Relaxed structures: PdAuNiSn2

Biaxial strain was applied to PdAuNiSn2 in the (10-10) plane. Positive strain is tensile. Indices refer to the conventional cell of the ordered crystal (P3m1). The atoms and the rest of the lattice relaxed, so that the only stress is the imposed one.

PdAuNiSn2 (P3m1), relaxed in HSE06 (our DFT code):
{"group": "P3m1", "cell": {"a": 4.374, "c": 5.501}, "sites": [["Au", "1a", 0, 0, 0.0307], ["Ni", "1a", 0, 0, 0.5144], ["Pd", "1b", "1/3", "2/3", 0.772], ["Sn", "1b", "1/3", "2/3", 0.271], ["Sn", "1c", "2/3", "1/3", 0.6618]]}

PdAuNiSn2 (P3m1), relaxed in optB88-vdW (SIESTA):
{"group": "P3m1", "cell": {"a": 4.476, "c": 5.583}, "sites": [["Au", "1a", 0, 0, 0.0292], ["Ni", "1a", 0, 0, 0.519], ["Pd", "1b", "1/3", "2/3", 0.7743], ["Sn", "1b", "1/3", "2/3", 0.2691], ["Sn", "1c", "2/3", "1/3", 0.6583]]}

PdAuNiSn2 (P3m1), -0.5% biaxial strain in the (10-10) plane, relaxed in r2SCAN (our DFT code):
{"group": "Cm", "cell": {"a": 7.668, "b": 4.368, "c": 5.467, "beta": 90.55}, "sites": [["Au", "2a", 0.1723, 0.5, 0.0321], ["Ni", "2a", 0.1613, 0.5, 0.5176], ["Pd", "2a", 0.4998, 0.5, 0.7713], ["Sn", "2a", 0.0022, 0, 0.2693], ["Sn", "2a", 0.331, 0, 0.6597]]}

PdAuNiSn2 (P3m1), -0.5% biaxial strain in the (10-10) plane, relaxed in PBEsol (our DFT code):
{"group": "Cm", "cell": {"a": 7.636, "b": 4.352, "c": 5.417, "beta": 90.41}, "sites": [["Au", "2a", 0.1712, 0.5, 0.0302], ["Ni", "2a", 0.1626, 0.5, 0.5186], ["Pd", "2a", 0, 0, 0.7706], ["Sn", "2a", 0.0015, 0, 0.2683], ["Sn", "2a", 0.3314, 0, 0.6623]]}

PdAuNiSn2 (P3m1), -0.5% biaxial strain in the (10-10) plane, relaxed in optB88-vdW (SIESTA):
{"group": "Cm", "cell": {"a": 7.815, "b": 4.454, "c": 5.555, "beta": 90.34}, "sites": [["Au", "2a", 0.1705, 0.5, 0.0286], ["Ni", "2a", 0.1631, 0.5, 0.5193], ["Pd", "2a", 0.0002, 0, 0.7741], ["Sn", "2a", 0.0012, 0, 0.2691], ["Sn", "2a", 0.3317, 0, 0.659]]}

PdAuNiSn2 (P3m1), +0.5% biaxial strain in the (10-10) plane, relaxed in r2SCAN (our DFT code):
{"group": "Cm", "cell": {"a": 7.553, "b": 4.412, "c": 5.522, "beta": 90.23}, "sites": [["Au", "2a", 0.337, 0, 0.0328], ["Ni", "2a", 0.3304, 0, 0.5166], ["Pd", "2a", 0.5, 0.5, 0.7726], ["Sn", "2a", 0.0008, 0, 0.2698], ["Sn", "2a", 0.165, 0.5, 0.6582]]}

PdAuNiSn2 (P3m1), +0.5% biaxial strain in the (10-10) plane, relaxed in PBEsol (our DFT code):
{"group": "Cm", "cell": {"a": 7.525, "b": 4.396, "c": 5.472, "beta": 90.2}, "sites": [["Au", "2a", 0.3366, 0, 0.0309], ["Ni", "2a", 0.3308, 0, 0.5178], ["Pd", "2a", 0.0001, 0, 0.7717], ["Sn", "2a", 0.0006, 0, 0.2686], ["Sn", "2a", 0.1652, 0.5, 0.6609]]}

PdAuNiSn2 (P3m1), +0.5% biaxial strain in the (10-10) plane, relaxed in HSE06 (our DFT code):
{"group": "Cm", "cell": {"a": 7.534, "b": 4.396, "c": 5.529, "beta": 90.17}, "sites": [["Au", "2a", 0.1636, 0.5, 0.9688], ["Ni", "2a", 0.169, 0.5, 0.486], ["Pd", "2a", 0.4999, 0.5, 0.2276], ["Sn", "2a", 0.3347, 0, 0.3387], ["Sn", "2a", 0.4994, 0.5, 0.7288]]}

PdAuNiSn2 (P3m1), +0.5% biaxial strain in the (10-10) plane, relaxed in optB88-vdW (SIESTA):
{"group": "Cm", "cell": {"a": 7.696, "b": 4.498, "c": 5.611, "beta": 90.23}, "sites": [["Au", "2a", 0.1634, 0.5, 0.9705], ["Ni", "2a", 0.1695, 0.5, 0.4818], ["Pd", "2a", 0.4998, 0.5, 0.2247], ["Sn", "2a", 0.3348, 0, 0.3423], ["Sn", "2a", 0.4993, 0.5, 0.7305]]}

PdAuNiSn2 (P3m1), +1% biaxial strain in the (10-10) plane, relaxed in r2SCAN (our DFT code):
{"group": "Cm", "cell": {"a": 7.507, "b": 4.434, "c": 5.55, "beta": 90.33}, "sites": [["Au", "2a", 0.34, 0, 0.0334], ["Ni", "2a", 0.3284, 0, 0.5161], ["Pd", "2a", 0.0001, 0, 0.7731], ["Sn", "2a", 0.0012, 0, 0.2698], ["Sn", "2a", 0.1637, 0.5, 0.6577]]}

PdAuNiSn2 (P3m1), +1% biaxial strain in the (10-10) plane, relaxed in PBEsol (our DFT code):
{"group": "Cm", "cell": {"a": 7.48, "b": 4.418, "c": 5.499, "beta": 90.32}, "sites": [["Au", "2a", 0.3394, 0, 0.0313], ["Ni", "2a", 0.3288, 0, 0.5174], ["Pd", "2a", 0.0003, 0, 0.7723], ["Sn", "2a", 0.001, 0, 0.2686], ["Sn", "2a", 0.1639, 0.5, 0.6604]]}

PdAuNiSn2 (P3m1), +1% biaxial strain in the (10-10) plane, relaxed in HSE06 (our DFT code):
{"group": "Cm", "cell": {"a": 7.493, "b": 4.418, "c": 5.557, "beta": 90.3}, "sites": [["Au", "2a", 0.3392, 0, 0.0316], ["Ni", "2a", 0.329, 0, 0.5135], ["Pd", "2a", 0.0002, 0, 0.7729], ["Sn", "2a", 0.0009, 0, 0.2713], ["Sn", "2a", 0.1641, 0.5, 0.6606]]}

PdAuNiSn2 (P3m1), +1% biaxial strain in the (10-10) plane, relaxed in optB88-vdW (SIESTA):
{"group": "Cm", "cell": {"a": 7.647, "b": 4.521, "c": 5.639, "beta": 90.34}, "sites": [["Au", "2a", 0.3393, 0, 0.0296], ["Ni", "2a", 0.3286, 0, 0.5177], ["Pd", "2a", 0.0005, 0, 0.776], ["Sn", "2a", 0.001, 0, 0.2694], ["Sn", "2a", 0.164, 0.5, 0.6573]]}

PdAuNiSn2 (P3m1), +1% biaxial strain in the (10-10) plane, other dimensions held, relaxed in r2SCAN (our DFT code):
{"group": "Cm", "cell": {"a": 7.604, "b": 4.434, "c": 5.549, "beta": 90.0}, "sites": [["Au", "2a", 0.3361, 0, 0.0335], ["Ni", "2a", 0.3314, 0, 0.5176], ["Pd", "2a", 0.4999, 0.5, 0.7712], ["Sn", "2a", 0.0006, 0, 0.2688], ["Sn", "2a", 0.1653, 0.5, 0.6589]]}

PdAuNiSn2 (P3m1), +1% biaxial strain in the (10-10) plane, other dimensions held, relaxed in PBEsol (our DFT code):
{"group": "Cm", "cell": {"a": 7.576, "b": 4.418, "c": 5.499, "beta": 90.0}, "sites": [["Au", "2a", 0.3358, 0, 0.0313], ["Ni", "2a", 0.3316, 0, 0.5187], ["Pd", "2a", 0.5, 0.5, 0.7706], ["Sn", "2a", 0.0005, 0, 0.2678], ["Sn", "2a", 0.1654, 0.5, 0.6616]]}

PdAuNiSn2 (P3m1), +1% biaxial strain in the (10-10) plane, other dimensions held, relaxed in HSE06 (our DFT code):
{"group": "Cm", "cell": {"a": 7.576, "b": 4.418, "c": 5.557, "beta": 90.0}, "sites": [["Au", "2a", 0.3358, 0, 0.0316], ["Ni", "2a", 0.3317, 0, 0.5147], ["Pd", "2a", 0.4999, 0.5, 0.7713], ["Sn", "2a", 0.0005, 0, 0.2706], ["Sn", "2a", 0.1655, 0.5, 0.6618]]}

PdAuNiSn2 (P3m1), +1% biaxial strain in the (10-10) plane, other dimensions held, relaxed in optB88-vdW (SIESTA):
{"group": "Cm", "cell": {"a": 7.753, "b": 4.521, "c": 5.639, "beta": 90.0}, "sites": [["Au", "2a", 0.3362, 0, 0.03], ["Ni", "2a", 0.3311, 0, 0.5192], ["Pd", "2a", 0.4999, 0.5, 0.774], ["Sn", "2a", 0.0008, 0, 0.2684], ["Sn", "2a", 0.1653, 0.5, 0.6585]]}
